CuNi2Al3 (P4/mmm)

CuNi2Al3 was built from IrNi2Al3 (P4/mmm; itself made from NiAl by substitution) by replacing Ir by Cu.

Method
The geometry is from PBEsol (VASP, 500 eV cutoff) under symmetry constraints. Values from the machine-learned potential MACE-MPA-0 follow a separate relaxation.

Computing times, on virtual CPUs of a shared server
Method | k-points | One run
PBEsol (VASP) | 13×13×5 | 74 s on 1 CPU
MACE-MPA-0 | n/a | under 1 s on 1 CPU
One run is the wall time to compute the 6-atom cell from scratch, at fixed geometry with those k-points, plus any analysis of its bands, orbitals and charges, which differs between methods.

The density of states is a broadened average over interpolated bands, and can be 20% or more from the value at the Fermi level itself. The properties listed below are for a state with no moment on Ni.

Structure
The crystal is tetragonal (P4/mmm). Its primitive cell in extended XYZ format, in Å:
6
Lattice="2.8935 0 0 0 2.8935 0 0 0 8.6642" pbc="T T T"
Al 1.447 1.447 7.135
Al 1.447 1.447 1.529
Al 1.447 1.447 4.332
Ni 0 0 5.753
Ni 0 0 2.911
Cu 0 0 0

Properties
Property | PBEsol | MACE-MPA-0
Formation energy (eV/atom) | −0.540 | −0.508
Volume per atom (Å³) | 12.09 | 12.29
Bulk modulus (GPa) | n/a | 156
Density of states at E_F (states/eV per atom) | 0.31 | n/a

It has no band gap in PBEsol, and the states at the Fermi level are mainly Ni d.

Stability
At 0 K, MACE-MPA-0 finds no imaginary vibration in a supercell of 24 atoms.